Relaxed structures: In2AsSb

In In2AsSb, one Sb atom in 9 (site 1 of 3) was replaced by Sn, Te or Bi. All runs used one cell of 36 atoms, in which the atoms and the lattice relaxed.

In2AsSb (P3m1), relaxed in r2SCAN:
{"group": "P3m1", "cell": {"a": 4.479, "c": 21.991}, "sites": [["As", "1a", 0, 0, 0.1286], ["As", "1a", 0, 0, 0.6189], ["As", "1b", "1/3", "2/3", 0.4618], ["In", "1a", 0, 0, 0.0085], ["In", "1a", 0, 0, 0.4981], ["In", "1b", "1/3", "2/3", 0.3416], ["In", "1b", "1/3", "2/3", 0.8323], ["In", "1c", "2/3", "1/3", 0.1652], ["In", "1c", "2/3", "1/3", 0.6554], ["Sb", "1b", "1/3", "2/3", 0.9606], ["Sb", "1c", "2/3", "1/3", 0.2942], ["Sb", "1c", "2/3", "1/3", 0.7847]]}

Sn substituting for Sb (site 1 of 3) in In2AsSb (P3m1), 1 in 9, spin-polarized, relaxed in r2SCAN:
{"group": "P31m", "cell": {"a": 7.734, "c": 22.115}, "sites": [["As", "3c", 0, 0.335, 0.4621], ["As", "3c", 0, 0.6665, 0.128], ["As", "3c", 0, 0.667, 0.6188], ["In", "1a", 0, 0, 0.167], ["In", "1a", 0, 0, 0.6551], ["In", "2b", "1/3", "2/3", 0.1654], ["In", "2b", "1/3", "2/3", 0.6549], ["In", "3c", 0, 0.3278, 0.3423], ["In", "3c", 0, 0.3332, 0.8325], ["In", "3c", 0, 0.6652, 0.0093], ["In", "3c", 0, 0.668, 0.4983], ["Sb", "1a", 0, 0, 0.7841], ["Sb", "2b", "1/3", "2/3", 0.2944], ["Sb", "2b", "1/3", "2/3", 0.784], ["Sb", "3c", 0, 0.3322, 0.9598], ["Sn", "1a", 0, 0, 0.2928]]}

Sn substituting for Sb (site 1 of 3) in In2AsSb (P3m1), 1 in 9, spin-polarized, relaxed in PBEsol:
{"group": "P31m", "cell": {"a": 7.695, "c": 22.004}, "sites": [["As", "3c", 0, 0.3351, 0.4621], ["As", "3c", 0, 0.6666, 0.1283], ["As", "3c", 0, 0.667, 0.6188], ["In", "1a", 0, 0, 0.1669], ["In", "1a", 0, 0, 0.6551], ["In", "2b", "1/3", "2/3", 0.1655], ["In", "2b", "1/3", "2/3", 0.6549], ["In", "3c", 0, 0.328, 0.3422], ["In", "3c", 0, 0.3332, 0.8326], ["In", "3c", 0, 0.6651, 0.0094], ["In", "3c", 0, 0.6681, 0.4982], ["Sb", "1a", 0, 0, 0.784], ["Sb", "2b", "1/3", "2/3", 0.2944], ["Sb", "2b", "1/3", "2/3", 0.7839], ["Sb", "3c", 0, 0.3321, 0.9598], ["Sn", "1a", 0, 0, 0.2928]]}

Te substituting for Sb (site 1 of 3) in In2AsSb (P3m1), 1 in 9, relaxed in r2SCAN:
{"group": "P31m", "cell": {"a": 7.797, "c": 21.955}, "sites": [["As", "3c", 0, 0.3314, 0.4641], ["As", "3c", 0, 0.664, 0.1282], ["As", "3c", 0, 0.6659, 0.6203], ["In", "1a", 0, 0, 0.1579], ["In", "1a", 0, 0, 0.655], ["In", "2b", "1/3", "2/3", 0.1623], ["In", "2b", "1/3", "2/3", 0.6554], ["In", "3c", 0, 0.3331, 0.8313], ["In", "3c", 0, 0.3441, 0.345], ["In", "3c", 0, 0.6652, 0.4997], ["In", "3c", 0, 0.666, 0.0068], ["Sb", "1a", 0, 0, 0.7847], ["Sb", "2b", "1/3", "2/3", 0.2925], ["Sb", "2b", "1/3", "2/3", 0.785], ["Sb", "3c", 0, 0.3329, 0.9604], ["Te", "1a", 0, 0, 0.2943]]}

Te substituting for Sb (site 1 of 3) in In2AsSb (P3m1), 1 in 9, relaxed in PBEsol:
{"group": "P31m", "cell": {"a": 7.757, "c": 21.838}, "sites": [["As", "3c", 0, 0.3313, 0.4642], ["As", "3c", 0, 0.6642, 0.1284], ["As", "3c", 0, 0.6659, 0.6205], ["In", "1a", 0, 0, 0.1584], ["In", "1a", 0, 0, 0.655], ["In", "2b", "1/3", "2/3", 0.1622], ["In", "2b", "1/3", "2/3", 0.6554], ["In", "3c", 0, 0.3331, 0.8314], ["In", "3c", 0, 0.3435, 0.3448], ["In", "3c", 0, 0.665, 0.4996], ["In", "3c", 0, 0.6663, 0.0069], ["Sb", "1a", 0, 0, 0.7846], ["Sb", "2b", "1/3", "2/3", 0.2923], ["Sb", "2b", "1/3", "2/3", 0.7849], ["Sb", "3c", 0, 0.333, 0.9603], ["Te", "1a", 0, 0, 0.2941]]}

Bi substituting for Sb (site 1 of 3) in In2AsSb (P3m1), 1 in 9, relaxed in r2SCAN:
{"group": "P31m", "cell": {"a": 7.769, "c": 22.034}, "sites": [["As", "3c", 0, 0.334, 0.4628], ["As", "3c", 0, 0.6656, 0.1275], ["As", "3c", 0, 0.6669, 0.6196], ["Bi", "1a", 0, 0, 0.2937], ["In", "1a", 0, 0, 0.1622], ["In", "1a", 0, 0, 0.6561], ["In", "2b", "1/3", "2/3", 0.1645], ["In", "2b", "1/3", "2/3", 0.6559], ["In", "3c", 0, 0.3333, 0.832], ["In", "3c", 0, 0.3391, 0.343], ["In", "3c", 0, 0.6657, 0.0074], ["In", "3c", 0, 0.6668, 0.4991], ["Sb", "1a", 0, 0, 0.785], ["Sb", "2b", "1/3", "2/3", 0.2937], ["Sb", "2b", "1/3", "2/3", 0.7849], ["Sb", "3c", 0, 0.3326, 0.9602]]}

Bi substituting for Sb (site 1 of 3) in In2AsSb (P3m1), 1 in 9, relaxed in PBEsol:
{"group": "P31m", "cell": {"a": 7.735, "c": 21.911}, "sites": [["As", "3c", 0, 0.334, 0.4635], ["As", "3c", 0, 0.6656, 0.1276], ["As", "3c", 0, 0.667, 0.62], ["Bi", "1a", 0, 0, 0.2937], ["In", "1a", 0, 0, 0.1622], ["In", "1a", 0, 0, 0.6552], ["In", "2b", "1/3", "2/3", 0.1645], ["In", "2b", "1/3", "2/3", 0.655], ["In", "3c", 0, 0.3333, 0.8317], ["In", "3c", 0, 0.3394, 0.3437], ["In", "3c", 0, 0.6655, 0.0074], ["In", "3c", 0, 0.6668, 0.4992], ["Sb", "1a", 0, 0, 0.7844], ["Sb", "2b", "1/3", "2/3", 0.2937], ["Sb", "2b", "1/3", "2/3", 0.7844], ["Sb", "3c", 0, 0.3325, 0.9598]]}
